Relaxed structures: MoReTe4

In MoReTe4, every Te atom was replaced by S or Se. Each began in the structure of MoReTe4, and the atoms and the lattice relaxed within its symmetry.

MoReTe4 (P-3m1), spin-polarized, unstable to distortion according to a learned potential, relaxed in PBE+D3(BJ) (GPAW):
{"group": "P-3m1", "cell": {"a": 3.528, "c": 26.762}, "sites": [["Mo", "2d", "1/3", "2/3", 0.3733], ["Re", "2d", "1/3", "2/3", 0.8767], ["Te", "2d", "1/3", "2/3", 0.0579], ["Te", "2d", "1/3", "2/3", 0.1883], ["Te", "2d", "1/3", "2/3", 0.5594], ["Te", "2d", "1/3", "2/3", 0.6939]]}
